Li2N3 (C2/m)

The starting structure is that of Au2P3 (C2/m), with P replaced by N and Au replaced by Li.

Structure relaxed by PBE+D3(BJ) in the program Quantum ESPRESSO.

Computing times, on virtual CPUs of a shared server
Method | k-points | One run
PBE+D3(BJ) (Quantum ESPRESSO) | 7×7×10 | 1.9 min on 4 CPUs
SCAN (GPAW) | 7×7×10 | not given
HSE06 (VASP) | 4×4×6 | not given
One run is the wall time to compute the 10-atom cell from scratch, at fixed geometry with those k-points, plus any analysis of its bands, orbitals and charges, which differs between methods.

A machine-learned potential finds that this structure, once disturbed, distorts and gains at least 212 meV per atom. The density of states is a broadened average over interpolated bands, and can be 20% or more from the value at the Fermi level itself.

The crystal is monoclinic (C2/m). Its primitive cell in fractional coordinates:
a, b, c = 6.376, 6.376, 3.298 Å; α, β, γ = 101.32°, 101.32°, 131.78°
Li 0.085 0.915 0
Li 0.915 0.085 0
Li 0.5 0 0.5
Li 0 0.5 0.5
N 0.2724 0.2724 0.5706
N 0.7276 0.7276 0.4294
N 0.5357 0.7421 0.1998
N 0.2579 0.4643 0.8002
N 0.7421 0.5357 0.1998
N 0.4643 0.2579 0.8002

In PBE+D3(BJ) it is unstable against its elements.

Formation energy (eV/atom): PBE+D3(BJ) gives 0.158
Volume per atom (Å³): PBE+D3(BJ) gives 8.77
Density of states at E_F (states/eV per atom): PBE+D3(BJ) gives 0.09

It has no band gap in PBE+D3(BJ), and the states at the Fermi level are mainly N p. Local-orbital LDA in the program SIESTA disagrees on the formation energy, giving −0.264 eV/atom.